Relaxed structures: MgY2Ag

In MgY2Ag, every Mg atom was replaced by Ga or Cd. Each began in the structure of MgY2Ag, and the atoms and the lattice relaxed within its symmetry.

MgY2Ag (Fm-3m), relaxed in LDA (GPAW):
{"group": "Fm-3m", "cell": {"a": 7.223}, "sites": [["Ag", "4b", 0, 0, 0.5], ["Mg", "4a", 0, 0, 0], ["Y", "8c", 0.25, 0.25, 0.25]]}

MgY2Ag (Fm-3m), relaxed in N12 (VASP):
{"group": "Fm-3m", "cell": {"a": 7.364}, "sites": [["Ag", "4b", 0, 0, 0.5], ["Mg", "4a", 0, 0, 0], ["Y", "8c", 0.25, 0.25, 0.25]]}

MgY2Ag (Fm-3m), relaxed in AM05 (SIESTA):
{"group": "Fm-3m", "cell": {"a": 7.336}, "sites": [["Ag", "4b", 0, 0, 0.5], ["Mg", "4a", 0, 0, 0], ["Y", "8c", 0.25, 0.25, 0.25]]}

GaY2Ag (Fm-3m), relaxed in r2SCAN (VASP):
{"group": "Fm-3m", "cell": {"a": 7.21}, "sites": [["Ag", "4b", 0, 0, 0.5], ["Ga", "4a", 0, 0, 0], ["Y", "8c", 0.25, 0.25, 0.25]]}

GaY2Ag (Fm-3m), relaxed in PBEsol (VASP):
{"group": "Fm-3m", "cell": {"a": 7.131}, "sites": [["Ag", "4b", 0, 0, 0.5], ["Ga", "4a", 0, 0, 0], ["Y", "8c", 0.25, 0.25, 0.25]]}

GaY2Ag (Fm-3m), relaxed in LDA (GPAW):
{"group": "Fm-3m", "cell": {"a": 7.049}, "sites": [["Ag", "4b", 0, 0, 0.5], ["Ga", "4a", 0, 0, 0], ["Y", "8c", 0.25, 0.25, 0.25]]}

GaY2Ag (Fm-3m), relaxed in N12 (VASP):
{"group": "Fm-3m", "cell": {"a": 7.144}, "sites": [["Ag", "4b", 0, 0, 0.5], ["Ga", "4a", 0, 0, 0], ["Y", "8c", 0.25, 0.25, 0.25]]}

GaY2Ag (Fm-3m), relaxed in AM05 (SIESTA):
{"group": "Fm-3m", "cell": {"a": 7.143}, "sites": [["Ag", "4b", 0, 0, 0.5], ["Ga", "4a", 0, 0, 0], ["Y", "8c", 0.25, 0.25, 0.25]]}

CdY2Ag (Fm-3m), relaxed in LDA (GPAW):
{"group": "Fm-3m", "cell": {"a": 7.174}, "sites": [["Ag", "4b", 0, 0, 0.5], ["Cd", "4a", 0, 0, 0], ["Y", "8c", 0.25, 0.25, 0.25]]}

CdY2Ag (Fm-3m), relaxed in N12 (VASP):
{"group": "Fm-3m", "cell": {"a": 7.313}, "sites": [["Ag", "4b", 0, 0, 0.5], ["Cd", "4a", 0, 0, 0], ["Y", "8c", 0.25, 0.25, 0.25]]}

CdY2Ag (Fm-3m), relaxed in AM05 (SIESTA):
{"group": "Fm-3m", "cell": {"a": 7.28}, "sites": [["Ag", "4b", 0, 0, 0.5], ["Cd", "4a", 0, 0, 0], ["Y", "8c", 0.25, 0.25, 0.25]]}

GaY2Ag (Fm-3m), held on the lattice of MgY2Ag, relaxed in r2SCAN (VASP):
{"group": "Fm-3m", "cell": {"a": 7.426}, "sites": [["Ag", "4b", 0, 0, 0.5], ["Ga", "4a", 0, 0, 0], ["Y", "8c", 0.25, 0.25, 0.25]]}

GaY2Ag (Fm-3m), held on the lattice of MgY2Ag, relaxed in PBEsol (VASP):
{"group": "Fm-3m", "cell": {"a": 7.325}, "sites": [["Ag", "4b", 0, 0, 0.5], ["Ga", "4a", 0, 0, 0], ["Y", "8c", 0.25, 0.25, 0.25]]}

GaY2Ag (Fm-3m), held on the lattice of MgY2Ag, relaxed in LDA (GPAW):
{"group": "Fm-3m", "cell": {"a": 7.224}, "sites": [["Ag", "4b", 0, 0, 0.5], ["Ga", "4a", 0, 0, 0], ["Y", "8c", 0.25, 0.25, 0.25]]}

GaY2Ag (Fm-3m), held on the lattice of MgY2Ag, relaxed in N12 (VASP):
{"group": "Fm-3m", "cell": {"a": 7.352}, "sites": [["Ag", "4b", 0, 0, 0.5], ["Ga", "4a", 0, 0, 0], ["Y", "8c", 0.25, 0.25, 0.25]]}

GaY2Ag (Fm-3m), held on the lattice of MgY2Ag, relaxed in AM05 (SIESTA):
{"group": "Fm-3m", "cell": {"a": 7.336}, "sites": [["Ag", "4b", 0, 0, 0.5], ["Ga", "4a", 0, 0, 0], ["Y", "8c", 0.25, 0.25, 0.25]]}
